Crystal record: In2SbS (P4/mmm)

This crystal was derived from In2SbTe (P4/mmm) by replacing Te by S.

Structure relaxed by r2SCAN in our DFT code. Also run on that structure: RPA@r2SCAN (VASP). Relaxed separately: the hybrid HSE06 (our DFT code) and PBEsol (VASP).

Computing times, on virtual CPUs of a shared AMD EPYC server
Method | k-points | One run
r2SCAN (our DFT code) | 8×8×6 | 26 s on 1 CPU
r2SCAN (VASP) | 8×8×6 | not given
PBEsol (VASP) | 8×8×6 | not given
MS2 (GPAW) | 8×8×6 | not given
TM (VASP) | 8×8×6 | not given
HISS (our DFT code) | 7×7×5 | 41 s on 2 CPUs
HSE06 (our DFT code) | 7×7×5 | 41 s on 2 CPUs
RPA@r2SCAN (VASP) | n/a | not given
One run is the wall time to compute the 4-atom cell from scratch, at fixed geometry with those k-points, plus any analysis of its bands, orbitals and charges, which differs between methods. The RPA's time for a cell covers about twenty starts of its program, on the primitive cell and several k-meshes, which count as one run.

A machine-learned potential finds that this structure, once disturbed, distorts and gains at least 25 meV per atom. The formation energy's elemental references include the S8 molecule. The RPA's numerical error is about 5 meV per atom in a crystal with a clear gap and 15 in one without, or at times three times that, so it doesn't resolve smaller differences. HSE06 tends to make a metal's bands too wide and its moments too large, so a GGA is often nearer to measurement. The density of states is a broadened average over interpolated bands, and can be 20% or more from the value at the Fermi level itself. A review of the runs doubts the highest phonon at Γ from HSE06 (our DFT code) and HISS (our DFT code), as the k-mesh, or the interpolation on it, may be too coarse.

The crystal is tetragonal (P4/mmm). Its primitive cell in extended XYZ format, in Å:
4
Lattice="4.1664 0 0 0 4.1664 0 0 0 5.824" pbc="T T T"
In 0 0 0
In 2.083 2.083 2.912
Sb 0 0 2.912
S 2.083 2.083 0

Property | r2SCAN | HSE06 | PBEsol | RPA@r2SCAN
Formation energy (eV/atom) | −0.347 | −0.251 | −0.241 | −0.329
Volume per atom (Å³) | 25.27 | 25.18 | 24.70 | n/a
Bulk modulus (GPa) | n/a | 61 | 62 | n/a
Density of states at E_F (states/eV per atom) | 0.31 | 0.26 | 0.33 | n/a
Shear modulus (GPa) | n/a | 32 | 31 | n/a
Debye temperature from elasticity (K) | n/a | 256 | 249 | n/a
Highest phonon at Γ (cm⁻¹) | 185 | 170 | 187 | n/a

It has no band gap in r2SCAN. It has none in HISS or HSE06 either.

At 0 K, r2SCAN finds it unstable, with imaginary vibration at the zone centre (down to 68i cm⁻¹).